Relaxed structures: MgTe

In MgTe, one Te atom in 27 was replaced by Br or Sn. All runs used one cell of 54 atoms, in which the atoms and the lattice relaxed.

MgTe (F-43m), relaxed in PBEsol+D3(BJ)-ATM (our DFT code):
{"group": "F-43m", "cell": {"a": 6.366}, "sites": [["Mg", "4a", 0, 0, 0], ["Te", "4d", 0.25, 0.25, 0.75]]}

MgTe (F-43m), relaxed in r2SCAN+D3(BJ)-ATM (our DFT code):
{"group": "F-43m", "cell": {"a": 6.434}, "sites": [["Mg", "4a", 0, 0, 0], ["Te", "4d", 0.25, 0.25, 0.75]]}

Br substituting for Te in MgTe (F-43m), 1 in 27, spin-polarized, relaxed in r2SCAN (our DFT code):
{"group": "F-43m", "cell": {"a": 19.376}, "sites": [["Br", "4d", 0.25, 0.25, 0.75], ["Mg", "4a", 0, 0, 0], ["Mg", "16e", 0.1647, 0.1647, 0.6647], ["Mg", "16e", 0.1666, 0.1666, 0.3334], ["Mg", "24f", 0, 0, 0.3335], ["Mg", "48h", 0.0008, 0.1668, 0.1668], ["Te", "16e", 0.0832, 0.0832, 0.0832], ["Te", "16e", 0.0833, 0.0833, 0.4167], ["Te", "24g", 0.0836, 0.25, 0.25], ["Te", "48h", 0.0839, 0.0839, 0.7505]]}

Br substituting for Te in MgTe (F-43m), 1 in 27, spin-polarized, relaxed in PBEsol (VASP) (doubtful):
{"group": "F-43m", "cell": {"a": 19.317}, "sites": [["Br", "4d", 0.25, 0.25, 0.75], ["Mg", "4a", 0, 0, 0], ["Mg", "16e", 0.1657, 0.1657, 0.6657], ["Mg", "16e", 0.1666, 0.1666, 0.3334], ["Mg", "24f", 0, 0, 0.3333], ["Mg", "48h", 0.0006, 0.1668, 0.1668], ["Te", "16e", 0.0832, 0.0832, 0.0832], ["Te", "16e", 0.0833, 0.0833, 0.4167], ["Te", "24g", 0.0836, 0.25, 0.25], ["Te", "48h", 0.0838, 0.0838, 0.7504]]}

Br substituting for Te in MgTe (F-43m), 1 in 27, spin-polarized, relaxed in PBEsol+D3(BJ)-ATM (our DFT code):
{"group": "F-43m", "cell": {"a": 19.07}, "sites": [["Br", "4d", 0.25, 0.25, 0.75], ["Mg", "4a", 0, 0, 0], ["Mg", "16e", 0.1655, 0.1655, 0.6655], ["Mg", "16e", 0.1666, 0.1666, 0.3334], ["Mg", "24f", 0, 0, 0.3334], ["Mg", "48h", 0.0008, 0.1668, 0.1668], ["Te", "16e", 0.0832, 0.0832, 0.0832], ["Te", "16e", 0.0833, 0.0833, 0.4167], ["Te", "24g", 0.0837, 0.25, 0.25], ["Te", "48h", 0.084, 0.084, 0.7506]]}

Br substituting for Te in MgTe (F-43m), 1 in 27, spin-polarized, relaxed in r2SCAN+D3(BJ)-ATM (our DFT code):
{"group": "F-43m", "cell": {"a": 19.28}, "sites": [["Br", "4d", 0.25, 0.25, 0.75], ["Mg", "4a", 0, 0, 0], ["Mg", "16e", 0.165, 0.165, 0.665], ["Mg", "16e", 0.1666, 0.1666, 0.3334], ["Mg", "24f", 0, 0, 0.3335], ["Mg", "48h", 0.0008, 0.1668, 0.1668], ["Te", "16e", 0.0832, 0.0832, 0.0832], ["Te", "16e", 0.0833, 0.0833, 0.4167], ["Te", "24g", 0.0836, 0.25, 0.25], ["Te", "48h", 0.084, 0.084, 0.7506]]}

Sn substituting for Te in MgTe (F-43m), 1 in 27, spin-polarized, relaxed in r2SCAN (our DFT code):
{"group": "F-43m", "cell": {"a": 19.424}, "sites": [["Mg", "4a", 0, 0, 0], ["Mg", "16e", 0.1644, 0.1644, 0.6644], ["Mg", "16e", 0.1667, 0.1667, 0.3333], ["Mg", "24f", 0, 0, 0.3335], ["Mg", "48h", 0.0003, 0.1667, 0.1667], ["Sn", "4d", 0.25, 0.25, 0.75], ["Te", "16e", 0.0833, 0.0833, 0.4167], ["Te", "16e", 0.0833, 0.0833, 0.0833], ["Te", "24g", 0.0834, 0.25, 0.25], ["Te", "48h", 0.0827, 0.0827, 0.7505]]}

Sn substituting for Te in MgTe (F-43m), 1 in 27, spin-polarized, relaxed in PBEsol (VASP):
{"group": "F-43m", "cell": {"a": 19.348}, "sites": [["Mg", "4a", 0, 0, 0], ["Mg", "16e", 0.1646, 0.1646, 0.6646], ["Mg", "16e", 0.1666, 0.1666, 0.3334], ["Mg", "24f", 0, 0, 0.3335], ["Mg", "48h", 0.0003, 0.1667, 0.1667], ["Sn", "4d", 0.25, 0.25, 0.75], ["Te", "16e", 0.0833, 0.0833, 0.0833], ["Te", "16e", 0.0833, 0.0833, 0.4167], ["Te", "24g", 0.0835, 0.25, 0.25], ["Te", "48h", 0.0827, 0.0827, 0.7505]]}

Sn substituting for Te in MgTe (F-43m), 1 in 27, spin-polarized, relaxed in PBEsol+D3(BJ)-ATM (our DFT code):
{"group": "F-43m", "cell": {"a": 19.122}, "sites": [["Mg", "4a", 0, 0, 0], ["Mg", "16e", 0.1648, 0.1648, 0.6648], ["Mg", "16e", 0.1667, 0.1667, 0.3333], ["Mg", "24f", 0, 0, 0.3335], ["Mg", "48h", 0.0003, 0.1667, 0.1667], ["Sn", "4d", 0.25, 0.25, 0.75], ["Te", "16e", 0.0833, 0.0833, 0.0833], ["Te", "16e", "1/12", "1/12", "5/12"], ["Te", "24g", 0.0835, 0.25, 0.25], ["Te", "48h", 0.0827, 0.0827, 0.7505]]}

Sn substituting for Te in MgTe (F-43m), 1 in 27, spin-polarized, relaxed in r2SCAN+D3(BJ)-ATM (our DFT code):
{"group": "F-43m", "cell": {"a": 19.329}, "sites": [["Mg", "4a", 0, 0, 0], ["Mg", "16e", 0.1645, 0.1645, 0.6645], ["Mg", "16e", 0.1667, 0.1667, 0.3333], ["Mg", "24f", 0, 0, 0.3335], ["Mg", "48h", 0.0003, 0.1667, 0.1667], ["Sn", "4d", 0.25, 0.25, 0.75], ["Te", "16e", 0.0833, 0.0833, 0.0833], ["Te", "16e", 0.0833, 0.0833, 0.4167], ["Te", "24g", 0.0835, 0.25, 0.25], ["Te", "48h", 0.0827, 0.0827, 0.7505]]}

Sn substituting for Te in MgTe (F-43m), 1 in 27, spin-polarized, relaxed in B1WC (VASP):
{"group": "F-43m", "cell": {"a": 19.283}, "sites": [["Mg", "4a", 0, 0, 0], ["Mg", "16e", 0.1643, 0.1643, 0.6643], ["Mg", "16e", 0.1666, 0.1666, 0.3334], ["Mg", "24f", 0, 0, 0.3335], ["Mg", "48h", 0.0003, 0.1667, 0.1667], ["Sn", "4d", 0.25, 0.25, 0.75], ["Te", "16e", 0.0833, 0.0833, 0.4167], ["Te", "16e", 0.0833, 0.0833, 0.0833], ["Te", "24g", 0.0835, 0.25, 0.25], ["Te", "48h", 0.0827, 0.0827, 0.7505]]}

Sn substituting for Te in MgTe (F-43m), 1 in 27, spin-polarized, relaxed in HSE06 (VASP):
{"group": "F-43m", "cell": {"a": 19.41}, "sites": [["Mg", "4a", 0, 0, 0], ["Mg", "16e", 0.164, 0.164, 0.664], ["Mg", "16e", 0.1666, 0.1666, 0.3334], ["Mg", "24f", 0, 0, 0.3334], ["Mg", "48h", 0.0003, 0.1667, 0.1667], ["Sn", "4d", 0.25, 0.25, 0.75], ["Te", "16e", 0.0833, 0.0833, 0.4167], ["Te", "16e", 0.0833, 0.0833, 0.0833], ["Te", "24g", 0.0835, 0.25, 0.25], ["Te", "48h", 0.0827, 0.0827, 0.7505]]}
